CuGaSeTe (P-6m2)

This crystal was built from InGaSeTe (P-6m2; itself made from InSe by substitution) by replacing In by Cu.

Method
We optimised the atoms and lattice with plane-wave PBE+D3(BJ) in GPAW, keeping the symmetry.

Computing times, on virtual CPUs of a shared server
Method | k-points | One run
PBE+D3(BJ) (GPAW) | 10×10×2 | 2.6 min on 2 CPUs
One run is the wall time to compute the 8-atom cell from scratch, at fixed geometry with those k-points, plus any analysis of its bands, orbitals and charges, which differs between methods.

An atom moved by 1.0 Å as the cell relaxed, so its bonds may not be those that it was built with. The density of states is a broadened average over interpolated bands, and can be 20% or more from the value at the Fermi level itself.

Structure
The crystal is hexagonal (P-6m2). Its primitive cell in JSON:
{"lattice_angstrom": [[4.0563, 0.0, 0.0], [-2.0281, 3.5129, 0.0], [0.0, 0.0, 13.7642]], "species": ["Ga", "Ga", "Se", "Se", "Cu", "Cu", "Te", "Te"], "fractional": [[0.0, 0.0, 0.0896], [0.0, 0.0, 0.9104], [0.0, 0.0, 0.4106], [0.0, 0.0, 0.5894], [0.3333, 0.6667, 0.6256], [0.3333, 0.6667, 0.3744], [0.3333, 0.6667, 0.8157], [0.3333, 0.6667, 0.1843]]}

Properties
Property | PBE+D3(BJ)
Formation energy (eV/atom) | −0.145
Volume per atom (Å³) | 24.52
Density of states at E_F (states/eV per atom) | 0.22
Highest phonon at Γ (cm⁻¹) | 276

It has no band gap in PBE+D3(BJ).

Experiment
A sample of this composition has been made, with a cell that fits I-42d (Soepardjo, 2004).

Stability
At 0 K, PBE+D3(BJ) finds no imaginary vibration at the zone centre.